Relaxed structures: ZrS2

In ZrS2, every S atom was replaced by O or Te. Each began in the structure of ZrS2, and the atoms and the lattice relaxed within its symmetry.

ZrTe2 (R-3m), relaxed in LDA (SIESTA):
{"group": "R-3m", "cell": {"a": 3.868, "c": 20.386}, "sites": [["Te", "6c", 0, 0, 0.2448], ["Zr", "3a", 0, 0, 0]]}
